Relaxed structures: GeSiO4

Films of GeSiO4 with (110) faces were cut to different thicknesses. Each has the bulk's composition, and bare surfaces. Indices refer to the conventional cell of the ordered crystal (C2221). On the tetragonal axes of the simpler crystal in which Si and Ge aren't told apart, (110) is of the type {100}. The in-plane lattice was held at the bulk's, and all atoms relaxed.

The (110) surface of GeSiO4 (C2221), 5.0 Å film, relaxed in PBEsol (VASP):
12
Lattice="7.0135 0 0 0 5.0049 0 0 0 16.5124" pbc="T T F"
O 0.403 0.789 7.08
O 3.19 1.098 7.135
O 1.439 3.195 7.125
O 5.456 3.59 7.276
Si 1.694 1.656 7.592
Ge 0.091 4.179 7.637
Ge 3.598 0.829 8.875
Si 5.201 3.352 8.92
O 1.95 1.418 9.236
O 4.946 1.813 9.387
O 6.696 3.91 9.377
O 3.91 4.219 9.433

The (110) surface of GeSiO4 (C2221), 15.0 Å film, relaxed in PBEsol (VASP):
36
Lattice="7.0135 0 0 0 5.0049 0 0 0 26.5221" pbc="T T F"
O 0.853 0.572 6.319
O 1.401 3.061 7.409
Si 1.561 1.47 7.539
Ge 0.301 4.397 7.561
O 3.146 1.2 7.842
O 5.715 3.761 7.792
O 0.803 0.629 8.77
Si 5.315 3.315 9.34
Ge 3.66 0.815 9.48
O 5.155 1.714 9.519
O 3.935 4.108 9.709
O 6.582 3.738 10.251
O 2.812 1.358 10.883
Ge 0.081 4.182 11.849
O 0.366 0.891 11.874
Si 1.788 1.661 12.092
O 1.529 3.272 12.173
O 5.845 3.841 12.988
O 2.338 1.173 13.534
O 5.036 1.742 14.349
Si 5.295 3.353 14.43
O 3.872 4.124 14.648
Ge 3.587 0.832 14.673
O 6.319 3.656 15.639
O 3.075 1.276 16.271
O 0.428 0.906 16.813
O 1.648 3.3 17.003
Ge 0.153 4.199 17.042
Si 1.809 1.7 17.182
O 4.31 4.385 17.752
O 2.209 1.254 18.73
O 6.653 3.814 18.68
Ge 3.808 0.618 18.961
Si 5.068 3.544 18.983
O 4.908 1.954 19.113
O 4.36 4.442 20.203
